Relaxed structures: SiGe

The crystal structure of SiGe was changed from I-4m2 to zinc blende, NiAs type or wurtzite. The composition was held, and the atoms and the lattice relaxed within each structure's symmetry.

SiGe (I-4m2), relaxed in PW91 (VASP):
{"group": "I-4m2", "cell": {"a": 3.971, "c": 16.835}, "sites": [["Ge", "2c", 0, 0.5, 0.25], ["Ge", "4e", 0, 0, 0.3374], ["Si", "2a", 0, 0, 0], ["Si", "4f", 0, 0.5, 0.5793]]}

SiGe (F-43m), relaxed in PW91 (VASP):
{"group": "F-43m", "cell": {"a": 5.614}, "sites": [["Ge", "4d", 0.25, 0.25, 0.75], ["Si", "4a", 0, 0, 0]]}

SiGe (P63/mmc), unstable to distortion according to a learned potential, relaxed in PBEsol (GPAW):
{"group": "P6_3/mmc", "cell": {"a": 3.759, "c": 5.799}, "sites": [["Ge", "2c", "1/3", "2/3", 0.25], ["Si", "2a", 0, 0, 0]]}

SiGe (P63/mmc), unstable to distortion according to a learned potential, relaxed in PW91 (VASP):
{"group": "P6_3/mmc", "cell": {"a": 3.829, "c": 5.853}, "sites": [["Ge", "2c", "1/3", "2/3", 0.25], ["Si", "2a", 0, 0, 0]]}

SiGe (P63/mmc), unstable to distortion according to a learned potential, relaxed in PBE (CP2K):
{"group": "P6_3/mmc", "cell": {"a": 3.828, "c": 5.855}, "sites": [["Ge", "2c", "1/3", "2/3", 0.25], ["Si", "2a", 0, 0, 0]]}

SiGe (P63mc), relaxed in PBEsol (GPAW):
{"group": "P6_3mc", "cell": {"a": 3.913, "c": 6.463}, "sites": [["Ge", "2b", "1/3", "2/3", 0.0005], ["Si", "2b", "1/3", "2/3", 0.3745]]}

SiGe (P63mc), relaxed in PW91 (VASP):
{"group": "P6_3mc", "cell": {"a": 3.954, "c": 6.53}, "sites": [["Ge", "2b", "1/3", "2/3", 0.0004], ["Si", "2b", "1/3", "2/3", 0.3746]]}
